Relaxed structures: Mg2Cd2SeTe3

In Mg2Cd2SeTe3, every Mg atom was replaced by Be or Hg. Each began in the structure of Mg2Cd2SeTe3, and the atoms and the lattice relaxed within its symmetry.

Be2Cd2SeTe3 (Amm2), relaxed in PBEsol:
{"group": "Amm2", "cell": {"a": 4.12, "b": 8.315, "c": 12.228}, "sites": [["Be", "2a", 0, 0, 0.4993], ["Be", "2a", 0, 0, 0.9925], ["Cd", "4e", 0.5, 0.2376, 0.755], ["Se", "2b", 0.5, 0, 0.8987], ["Te", "2b", 0.5, 0, 0.3926], ["Te", "4d", 0, 0.2497, 0.6035]]}
